Relaxed structures: Hf3SnSe2S6

One point defect at a time was put into a sheet of Hf3SnSe2S6: S vacancy (next to 2 Hf and 1 Sn); Se-on-S antisite (next to 2 Hf and 1 Sn); Se vacancy. The perfect cell has 36 atoms. Its lattice was held, and the atoms relaxed.

A sheet of Hf3SnSe2S6, relaxed in r2SCAN:
36
Lattice="11.0203 -6.4266 0 0.0997 12.8331 0 0 0 16.2773" pbc="T T F"
Se 5.515 -1.068 6.514
Se 9.255 5.346 6.514
Se 1.875 5.352 6.514
S 7.344 -4.256 6.712
S 9.191 -1.089 6.712
S 0.032 2.13 6.739
S 7.412 2.123 6.739
S 3.704 2.164 6.712
S 11.084 2.157 6.712
S 5.551 5.331 6.712
S 3.772 8.543 6.739
S 1.911 11.75 6.712
Hf 5.51 -3.213 8.139
Hf 9.2 -3.217 8.139
Hf 0 0 8.139
Sn 3.69 -0.003 8.139
Hf 7.38 -0.007 8.139
Hf 1.87 3.207 8.139
Hf 5.56 3.203 8.139
Hf 9.25 3.2 8.139
Sn 0.05 6.417 8.139
Hf 3.74 6.413 8.139
Sn 7.43 6.41 8.139
Hf 1.92 9.623 8.139
S 7.348 -2.137 9.539
S 3.708 4.283 9.539
S 11.088 4.277 9.539
S 9.209 -5.344 9.565
S 5.569 1.076 9.565
S 0.036 4.25 9.565
S 7.416 4.243 9.565
S 1.929 7.496 9.565
S 3.776 10.663 9.565
Se 1.865 1.061 9.764
Se 9.245 1.054 9.764
Se 5.605 7.474 9.764

A sheet of Hf3SnSe2S6, relaxed in PBEsol:
36
Lattice="10.9091 -6.3617 0 0.0696 12.6538 0 0 0 16.2773" pbc="T T F"
Se 5.478 -1.079 6.497
Se 9.161 5.236 6.497
Se 1.865 5.26 6.497
S 7.267 -4.195 6.698
S 9.071 -1.101 6.698
S 0.022 2.103 6.717
S 3.654 2.144 6.698
S 7.318 2.08 6.717
S 10.95 2.12 6.698
S 5.458 5.237 6.698
S 3.705 8.418 6.717
S 1.845 11.576 6.698
Hf 5.455 -3.181 8.139
Hf 9.103 -3.192 8.139
Hf 0 0 8.139
Sn 3.648 -0.012 8.139
Hf 7.296 -0.023 8.139
Hf 5.489 3.146 8.139
Hf 9.137 3.134 8.139
Hf 1.841 3.158 8.139
Sn 0.035 6.327 8.139
Hf 3.683 6.315 8.139
Sn 7.331 6.304 8.139
Hf 1.876 9.485 8.139
S 9.134 -5.284 9.579
S 7.274 -2.126 9.561
S 5.521 1.055 9.579
S 7.325 4.149 9.579
S 0.029 4.172 9.579
S 3.661 4.213 9.561
S 10.956 4.189 9.561
S 1.908 7.393 9.579
S 3.712 10.487 9.579
Se 9.114 1.033 9.78
Se 1.818 1.056 9.78
Se 5.5 7.371 9.78

A neutral S vacancy (next to 2 Hf and 1 Sn) in a sheet of Hf3SnSe2S6, 36-atom cell, relaxed in r2SCAN:
35
Lattice="11.0203 -6.4266 0 0.0997 12.8331 0 0 0 16.2773" pbc="T T F"
Se 5.539 -1.163 6.419
S 9.313 -1.235 6.52
Se 1.853 5.366 6.537
S 5.495 5.512 6.537
Se 9.319 5.343 6.594
S 7.311 2.084 6.735
S 3.68 2.204 6.717
S 7.472 8.526 6.709
S 3.686 8.572 6.729
S 0.046 2.062 6.774
S 0.067 8.606 6.783
S 1.962 -0.989 6.975
Hf 7.552 -0.229 7.724
Hf 5.484 3.501 7.781
Hf 5.502 -3.194 8.042
Hf 1.906 3.187 8.129
Sn 7.465 6.415 8.143
Hf 9.244 -3.322 8.165
Sn 11.066 0.009 8.157
Hf 9.205 3.176 8.165
Hf 3.654 6.51 8.165
Hf 0.077 0.003 8.309
Hf 1.94 9.68 8.266
Sn 3.8 0.013 8.542
S 7.35 -2.053 9.412
S 11.041 -2.134 9.525
S 7.284 4.175 9.484
S 3.8 4.288 9.463
S 9.182 -5.34 9.64
S 11.03 4.239 9.631
S 1.895 7.477 9.634
Se 9.06 0.973 9.659
Se 5.625 7.473 9.694
S 3.85 10.422 9.701
Se 1.719 1.248 9.939

A neutral S vacancy (next to 2 Hf and 1 Sn) in a sheet of Hf3SnSe2S6, 36-atom cell, relaxed in PBEsol:
35
Lattice="10.9091 -6.3617 0 0.0696 12.6538 0 0 0 16.2773" pbc="T T F"
Se 5.459 -1.141 6.418
S 9.214 -1.262 6.508
Se 1.825 5.284 6.528
S 5.401 5.436 6.528
Se 9.214 5.25 6.58
S 7.229 2.045 6.703
S 3.628 2.143 6.704
S 3.618 8.447 6.719
S 7.366 8.395 6.699
S 0.037 2.032 6.76
S 0.055 8.496 6.773
S 1.945 -0.975 6.959
Hf 7.479 -0.237 7.722
Hf 5.417 3.435 7.775
Hf 5.449 -3.159 8.035
Hf 1.878 3.139 8.12
Hf 9.146 -3.302 8.17
Sn 10.935 -0.017 8.168
Hf 9.093 3.116 8.154
Sn 7.359 6.297 8.155
Hf 3.595 6.413 8.176
Hf 0.076 -0.001 8.307
Hf 1.895 9.544 8.266
Sn 3.76 0.01 8.538
S 7.277 -2.034 9.418
S 10.929 -2.146 9.544
S 7.181 4.067 9.501
S 3.759 4.211 9.468
S 10.893 4.151 9.641
S 9.099 -5.292 9.659
Se 8.928 0.947 9.672
S 1.862 7.379 9.657
Se 5.534 7.373 9.714
S 3.797 10.263 9.713
Se 1.696 1.24 9.949

A neutral Se-on-S antisite (next to 2 Hf and 1 Sn) in a sheet of Hf3SnSe2S6, 36-atom cell, relaxed in r2SCAN:
36
Lattice="11.0203 -6.4266 0 0.0997 12.8331 0 0 0 16.2773" pbc="T T F"
Se 5.495 -1.062 6.525
Se 9.256 5.345 6.499
Se 1.873 5.35 6.506
S 7.343 -4.264 6.701
S 1.842 -1.063 6.737
S 9.209 -1.096 6.696
S 0.035 2.126 6.725
S 3.703 2.143 6.736
S 7.393 2.119 6.726
S 11.085 2.155 6.701
S 5.552 5.351 6.702
S 3.765 8.548 6.725
Hf 9.204 -3.226 8.125
Hf 7.399 -0.035 8.086
Hf 1.869 3.202 8.137
Hf 5.549 3.237 8.102
Hf 9.245 3.198 8.12
Sn 0.064 6.419 8.143
Hf 3.73 6.422 8.13
Sn 7.441 6.415 8.141
Hf 11.117 6.403 8.126
Hf 1.915 9.625 8.127
Hf 5.608 9.619 8.126
Sn 3.697 -0.007 8.227
S 7.353 -2.144 9.517
S 7.417 4.245 9.549
S 3.701 4.296 9.526
S 11.078 4.273 9.525
S 9.214 -5.34 9.563
S 11.052 -2.178 9.558
S 1.936 7.505 9.568
S 3.771 10.623 9.583
Se 9.247 1.047 9.739
Se 1.821 1.076 9.783
Se 5.595 1.088 9.759
Se 5.606 7.473 9.752

A neutral Se-on-S antisite (next to 2 Hf and 1 Sn) in a sheet of Hf3SnSe2S6, 36-atom cell, relaxed in PBEsol:
36
Lattice="10.9091 -6.3617 0 0.0696 12.6538 0 0 0 16.2773" pbc="T T F"
Se 5.434 -1.069 6.509
Se 9.153 5.244 6.488
Se 1.85 5.264 6.498
S 7.268 -4.214 6.693
S 1.819 -1.053 6.731
S 9.107 -1.107 6.686
S 0.023 2.097 6.7
S 3.646 2.103 6.72
S 7.3 2.075 6.687
S 10.954 2.107 6.691
S 5.47 5.269 6.689
S 3.696 8.42 6.698
Hf 9.103 -3.2 8.121
Hf 7.312 -0.053 8.061
Hf 9.136 3.134 8.105
Hf 1.841 3.157 8.126
Hf 5.474 3.179 8.074
Hf 3.674 6.322 8.124
Hf 1.869 9.488 8.121
Hf 5.526 9.471 8.115
Hf 0.069 12.649 8.12
Sn 0.05 6.33 8.179
Sn 7.344 6.308 8.175
Sn 3.658 -0.014 8.261
S 7.274 -2.127 9.528
S 3.659 4.219 9.536
S 10.943 4.183 9.539
S 9.152 -5.275 9.586
S 7.318 4.134 9.56
S 0.024 4.161 9.578
S 1.926 7.409 9.59
S 3.711 10.438 9.601
Se 9.091 1.032 9.754
Se 1.766 1.078 9.804
Se 5.577 1.084 9.77
Se 5.49 7.376 9.774

A neutral Se vacancy in a sheet of Hf3SnSe2S6, 36-atom cell, relaxed in r2SCAN:
35
Lattice="11.0203 -6.4266 0 0.0997 12.8331 0 0 0 16.2773" pbc="T T F"
Se 9.135 5.204 6.359
Se 1.939 5.526 6.359
S 3.788 2.259 6.626
S 1.869 11.63 6.626
Se 5.384 -0.991 6.742
S 0.111 2.084 6.701
S 11.058 2.097 6.743
S 5.59 5.383 6.743
S 7.322 -4.238 6.787
S 9.164 -1.079 6.787
S 7.422 2.067 6.766
S 3.826 8.562 6.766
Hf 1.966 3.449 7.743
Hf 10.956 6.204 7.743
Hf 9.235 -3.237 8.149
Hf 5.546 3.202 8.103
Hf 1.914 9.636 8.103
Sn 11.055 -0.035 8.163
Hf 9.218 3.092 8.197
Sn 7.444 6.435 8.163
Hf 3.818 6.495 8.197
Hf 5.471 -3.148 8.273
Hf 7.304 -0.005 8.273
Sn 3.577 0.063 8.474
S 3.619 4.246 9.449
S 11.076 4.372 9.449
S 9.363 -5.416 9.469
S 0.174 4.152 9.469
S 7.434 4.284 9.536
S 1.901 7.46 9.536
S 7.404 -2.169 9.621
S 5.676 1.24 9.701
S 3.685 10.489 9.701
Se 9.263 1.039 9.841
Se 5.627 7.466 9.841

A neutral Se vacancy in a sheet of Hf3SnSe2S6, 36-atom cell, relaxed in PBEsol:
35
Lattice="10.9091 -6.3617 0 0.0696 12.6538 0 0 0 16.2773" pbc="T T F"
Se 9.017 5.085 6.35
Se 1.926 5.459 6.35
S 3.735 2.192 6.623
S 1.843 11.482 6.623
Se 5.323 -0.989 6.722
S 10.928 2.046 6.739
S 0.086 2.065 6.656
S 5.512 5.293 6.739
S 7.233 -4.192 6.771
S 9.052 -1.073 6.771
S 7.329 2.024 6.754
S 3.759 8.436 6.754
Hf 1.925 3.394 7.735
Hf 10.814 6.102 7.735
Hf 9.128 -3.207 8.12
Hf 5.472 3.145 8.1
Hf 1.868 9.5 8.1
Sn 10.936 -0.069 8.183
Hf 9.106 3.026 8.206
Sn 7.356 6.327 8.183
Hf 3.761 6.396 8.206
Hf 5.416 -3.113 8.27
Hf 7.218 -0.023 8.27
Sn 3.538 0.053 8.475
S 9.3 -5.347 9.479
S 0.166 4.058 9.479
S 3.556 4.17 9.453
S 10.942 4.301 9.453
S 7.333 -2.16 9.624
S 7.333 4.188 9.56
S 1.877 7.367 9.56
S 5.615 1.218 9.716
S 3.616 10.325 9.716
Se 9.144 1.001 9.859
Se 5.542 7.36 9.859
